Relaxed structures: Pt2In3

A uniaxial stress strained Pt2In3 along [0001]. Positive strain is tensile. The atoms and the rest of the lattice relaxed, so that the only stress is the imposed one.

Pt2In3 (P-3m1), relaxed in vdW-DF-cx (SIESTA):
{"group": "P-3m1", "cell": {"a": 4.581, "c": 5.599}, "sites": [["In", "1a", 0, 0, 0], ["In", "2d", "1/3", "2/3", 0.6475], ["Pt", "2d", "1/3", "2/3", 0.159]]}

Pt2In3 (P-3m1), -1.5% uniaxial strain along [0001], relaxed in r2SCAN (VASP):
{"group": "P-3m1", "cell": {"a": 4.595, "c": 5.501}, "sites": [["In", "1a", 0, 0, 0], ["In", "2d", "1/3", "2/3", 0.651], ["Pt", "2d", "1/3", "2/3", 0.161]]}

Pt2In3 (P-3m1), -1.5% uniaxial strain along [0001], relaxed in PBEsol (GPAW):
{"group": "P-3m1", "cell": {"a": 4.563, "c": 5.456}, "sites": [["In", "1a", 0, 0, 0], ["In", "2d", "1/3", "2/3", 0.649], ["Pt", "2d", "1/3", "2/3", 0.1576]]}

Pt2In3 (P-3m1), -1.5% uniaxial strain along [0001], relaxed in vdW-DF-cx (SIESTA):
{"group": "P-3m1", "cell": {"a": 4.607, "c": 5.514}, "sites": [["In", "1a", 0, 0, 0], ["In", "2d", "1/3", "2/3", 0.6476], ["Pt", "2d", "1/3", "2/3", 0.157]]}

Pt2In3 (P-3m1), -3% uniaxial strain along [0001], relaxed in r2SCAN (VASP):
{"group": "P-3m1", "cell": {"a": 4.621, "c": 5.418}, "sites": [["In", "1a", 0, 0, 0], ["In", "2d", "1/3", "2/3", 0.6508], ["Pt", "2d", "1/3", "2/3", 0.1588]]}

Pt2In3 (P-3m1), -3% uniaxial strain along [0001], relaxed in PBEsol (GPAW):
{"group": "P-3m1", "cell": {"a": 4.589, "c": 5.373}, "sites": [["In", "1a", 0, 0, 0], ["In", "2d", "1/3", "2/3", 0.6487], ["Pt", "2d", "1/3", "2/3", 0.1555]]}

Pt2In3 (P-3m1), -3% uniaxial strain along [0001], relaxed in vdW-DF-cx (SIESTA):
{"group": "P-3m1", "cell": {"a": 4.632, "c": 5.43}, "sites": [["In", "1a", 0, 0, 0], ["In", "2d", "1/3", "2/3", 0.6472], ["Pt", "2d", "1/3", "2/3", 0.1544]]}

Pt2In3 (P-3m1), -4.5% uniaxial strain along [0001], relaxed in r2SCAN (VASP):
{"group": "P-3m1", "cell": {"a": 4.646, "c": 5.334}, "sites": [["In", "1a", 0, 0, 0], ["In", "2d", "1/3", "2/3", 0.6503], ["Pt", "2d", "1/3", "2/3", 0.1565]]}

Pt2In3 (P-3m1), -4.5% uniaxial strain along [0001], relaxed in PBEsol (GPAW):
{"group": "P-3m1", "cell": {"a": 4.613, "c": 5.29}, "sites": [["In", "1a", 0, 0, 0], ["In", "2d", "1/3", "2/3", 0.6483], ["Pt", "2d", "1/3", "2/3", 0.1534]]}

Pt2In3 (P-3m1), -4.5% uniaxial strain along [0001], relaxed in vdW-DF-cx (SIESTA):
{"group": "P-3m1", "cell": {"a": 4.657, "c": 5.346}, "sites": [["In", "1a", 0, 0, 0], ["In", "2d", "1/3", "2/3", 0.6468], ["Pt", "2d", "1/3", "2/3", 0.1523]]}

Pt2In3 (P-3m1), -4.5% uniaxial strain along [0001], other dimensions held, relaxed in r2SCAN (VASP):
{"group": "P-3m1", "cell": {"a": 4.569, "c": 5.334}, "sites": [["In", "1a", 0, 0, 0], ["In", "2d", "1/3", "2/3", 0.6497], ["Pt", "2d", "1/3", "2/3", 0.1576]]}

Pt2In3 (P-3m1), -4.5% uniaxial strain along [0001], other dimensions held, relaxed in PBEsol (GPAW):
{"group": "P-3m1", "cell": {"a": 4.536, "c": 5.29}, "sites": [["In", "1a", 0, 0, 0], ["In", "2d", "1/3", "2/3", 0.6479], ["Pt", "2d", "1/3", "2/3", 0.1548]]}

Pt2In3 (P-3m1), -4.5% uniaxial strain along [0001], other dimensions held, relaxed in vdW-DF-cx (SIESTA):
{"group": "P-3m1", "cell": {"a": 4.581, "c": 5.346}, "sites": [["In", "1a", 0, 0, 0], ["In", "2d", "1/3", "2/3", 0.6467], ["Pt", "2d", "1/3", "2/3", 0.1539]]}
